Relaxed structures: YNbSi

Films of YNbSi were cut with (001) or (100) faces. Each has the bulk's composition, and bare surfaces. Indices refer to the conventional cell of the ordered crystal (P4/nmm). The in-plane lattice was held at the bulk's, and all atoms relaxed.

YNbSi (P4/nmm), relaxed in r2SCAN+SOC:
{"group": "P4/nmm", "origin": 2, "cell": {"a": 4.014, "c": 7.752}, "sites": [["Nb", "2a", 0.25, 0.75, 0], ["Si", "2c", 0.25, 0.25, 0.239], ["Y", "2c", 0.25, 0.25, 0.6486]]}

The (001) surface of YNbSi (P4/nmm), 15.4 Å film, relaxed in r2SCAN:
12
Lattice="4.0139 0 0 0 4.0139 0 0 0 26.1512" pbc="T T F"
Y 0 2.007 6.551
Si 2.007 0 7.366
Nb 0 0 9.187
Nb 2.007 2.007 9.187
Si 0 2.007 11.048
Y 2.007 0 11.959
Y 0 2.007 14.193
Si 2.007 0 15.103
Nb 0 0 16.964
Nb 2.007 2.007 16.964
Si 0 2.007 18.785
Y 2.007 0 19.6

The (001) surface of YNbSi (P4/nmm), 15.4 Å film, relaxed in PBEsol:
12
Lattice="3.9629 0 0 0 3.9629 0 0 0 26.1512" pbc="T T F"
Y 0 1.981 6.576
Si 1.981 0 7.393
Nb 0 0 9.209
Nb 1.981 1.981 9.209
Si 0 1.981 11.065
Y 1.981 0 11.982
Y 0 1.981 14.17
Si 1.981 0 15.087
Nb 0 0 16.942
Nb 1.981 1.981 16.942
Si 0 1.981 18.758
Y 1.981 0 19.575

The (001) surface of YNbSi (P4/nmm), 15.4 Å film, relaxed in r2SCAN+SOC:
12
Lattice="4.0143 0 0 0 4.0143 0 0 0 26.1512" pbc="T T F"
Y 0 2.007 6.553
Si 2.007 0 7.367
Nb 0 0 9.188
Nb 2.007 2.007 9.188
Si 0 2.007 11.049
Y 2.007 0 11.959
Y 0 2.007 14.192
Si 2.007 0 15.102
Nb 0 0 16.963
Nb 2.007 2.007 16.963
Si 0 2.007 18.784
Y 2.007 0 19.598

The (100) surface of YNbSi (P4/nmm), 13.9 Å film, relaxed in r2SCAN:
21
Lattice="4.0139 0 0 0 7.7528 0 0 0 24.8902" pbc="T T F"
Y 2.007 2.629 6.414
Si 2.007 5.912 6.552
Nb 0 7.626 6.597
Si 0 1.887 8.398
Y 0 5.023 8.43
Nb 2.007 0.042 8.514
Y 2.007 2.756 10.439
Nb 0 0.026 10.466
Si 2.007 5.922 10.456
Nb 2.007 0.039 12.445
Si 0 1.908 12.445
Y 0 5.062 12.445
Nb 0 0.026 14.424
Si 2.007 5.922 14.434
Y 2.007 2.756 14.451
Nb 2.007 0.042 16.376
Si 0 1.887 16.492
Y 0 5.023 16.46
Si 2.007 5.912 18.338
Nb 0 7.626 18.294
Y 2.007 2.629 18.476

The (100) surface of YNbSi (P4/nmm), 13.9 Å film, relaxed in PBEsol:
21
Lattice="3.9629 0 0 0 7.705 0 0 0 24.8902" pbc="T T F"
Y 1.981 2.651 6.522
Si 1.981 5.875 6.634
Nb 0 7.609 6.673
Si 0 1.887 8.463
Y 0 4.969 8.491
Nb 1.981 0.04 8.567
Nb 0 0.01 10.492
Y 1.981 2.745 10.476
Si 1.981 5.865 10.485
Nb 1.981 0.032 12.445
Si 0 1.889 12.445
Y 0 4.999 12.445
Nb 0 0.01 14.398
Y 1.981 2.745 14.414
Si 1.981 5.865 14.406
Nb 1.981 0.04 16.323
Si 0 1.887 16.427
Y 0 4.969 16.399
Nb 0 7.609 18.218
Si 1.981 5.875 18.256
Y 1.981 2.651 18.369

The (100) surface of YNbSi (P4/nmm), 13.9 Å film, relaxed in r2SCAN+SOC:
21
Lattice="4.0143 0 0 0 7.7517 0 0 0 24.8902" pbc="T T F"
Y 2.007 2.628 6.414
Si 2.007 5.912 6.551
Nb 0 7.626 6.596
Si 0 1.886 8.399
Y 0 5.022 8.429
Nb 2.007 0.042 8.515
Y 2.007 2.756 10.439
Nb 0 0.026 10.467
Si 2.007 5.921 10.455
Nb 2.007 0.039 12.445
Si 0 1.908 12.445
Y 0 5.062 12.445
Nb 0 0.026 14.424
Si 2.007 5.921 14.435
Y 2.007 2.756 14.451
Nb 2.007 0.042 16.375
Si 0 1.886 16.491
Y 0 5.022 16.461
Si 2.007 5.912 18.339
Nb 0 7.626 18.294
Y 2.007 2.628 18.476
